Relaxed structures: Y5NiSe4

In Y5NiSe4, every Se atom was replaced by S or Te. Each began in the structure of Y5NiSe4, and the atoms and the lattice relaxed within its symmetry.

Y5NiSe4 (I4/m), relaxed in PBEsol (our DFT code):
{"group": "I4/m", "cell": {"a": 8.937, "c": 5.709}, "sites": [["Ni", "2b", 0, 0, 0.5], ["Se", "8h", 0.0924, 0.6945, 0], ["Y", "2a", 0, 0, 0], ["Y", "8h", 0.0972, 0.7171, 0.5]]}

Y5NiSe4 (I4/m), relaxed in vdW-DF3-opt2 (Quantum ESPRESSO):
{"group": "I4/m", "cell": {"a": 9.0, "c": 5.747}, "sites": [["Ni", "2b", 0, 0, 0.5], ["Se", "8h", 0.0922, 0.6942, 0], ["Y", "2a", 0, 0, 0], ["Y", "8h", 0.0965, 0.7191, 0.5]]}

Y5NiSe4 (I4/m), relaxed in WC (GPAW):
{"group": "I4/m", "cell": {"a": 8.939, "c": 5.71}, "sites": [["Ni", "2b", 0, 0, 0.5], ["Se", "8h", 0.0924, 0.6946, 0], ["Y", "2a", 0, 0, 0], ["Y", "8h", 0.0971, 0.7172, 0.5]]}

Y5NiS4 (I4/m), relaxed in vdW-DF3-opt2 (Quantum ESPRESSO):
{"group": "I4/m", "cell": {"a": 8.694, "c": 5.534}, "sites": [["Ni", "2b", 0, 0, 0.5], ["S", "8h", 0.0959, 0.6961, 0], ["Y", "2a", 0, 0, 0], ["Y", "8h", 0.0998, 0.7061, 0.5]]}

Y5NiS4 (I4/m), relaxed in r2SCAN (our DFT code):
{"group": "I4/m", "cell": {"a": 8.757, "c": 5.598}, "sites": [["Ni", "2b", 0, 0, 0.5], ["S", "8h", 0.0951, 0.6948, 0], ["Y", "2a", 0, 0, 0], ["Y", "8h", 0.0978, 0.7106, 0.5]]}

Y5NiTe4 (I4/m), relaxed in vdW-DF3-opt2 (Quantum ESPRESSO):
{"group": "I4/m", "cell": {"a": 9.528, "c": 6.064}, "sites": [["Ni", "2b", 0, 0, 0.5], ["Te", "8h", 0.0858, 0.6903, 0], ["Y", "2a", 0, 0, 0], ["Y", "8h", 0.0947, 0.7389, 0.5]]}

Y5NiTe4 (I4/m), relaxed in WC (GPAW):
{"group": "I4/m", "cell": {"a": 9.457, "c": 6.024}, "sites": [["Ni", "2b", 0, 0, 0.5], ["Te", "8h", 0.0856, 0.6901, 0], ["Y", "2a", 0, 0, 0], ["Y", "8h", 0.0951, 0.7377, 0.5]]}

Y5NiTe4 (I4/m), relaxed in HSE06 (our DFT code):
{"group": "I4/m", "cell": {"a": 9.599, "c": 6.091}, "sites": [["Ni", "2b", 0, 0, 0.5], ["Te", "8h", 0.0868, 0.6903, 0], ["Y", "2a", 0, 0, 0], ["Y", "8h", 0.0925, 0.7414, 0.5]]}

Y5NiTe4 (I4/m), held on the lattice of Y5NiSe4, relaxed in PBEsol (our DFT code):
{"group": "I4/m", "cell": {"a": 8.937, "c": 5.709}, "sites": [["Ni", "2b", 0, 0, 0.5], ["Te", "8h", 0.0827, 0.6877, 0], ["Y", "2a", 0, 0, 0], ["Y", "8h", 0.1005, 0.7342, 0.5]]}

Y5NiTe4 (I4/m), held on the lattice of Y5NiSe4, relaxed in vdW-DF3-opt2 (Quantum ESPRESSO):
{"group": "I4/m", "cell": {"a": 8.999, "c": 5.747}, "sites": [["Ni", "2b", 0, 0, 0.5], ["Te", "8h", 0.0828, 0.6878, 0], ["Y", "2a", 0, 0, 0], ["Y", "8h", 0.1003, 0.7349, 0.5]]}

Y5NiTe4 (I4/m), held on the lattice of Y5NiSe4, relaxed in r2SCAN (our DFT code):
{"group": "I4/m", "cell": {"a": 9.076, "c": 5.793}, "sites": [["Ni", "2b", 0, 0, 0.5], ["Te", "8h", 0.0837, 0.6887, 0], ["Y", "2a", 0, 0, 0], ["Y", "8h", 0.0981, 0.7359, 0.5]]}
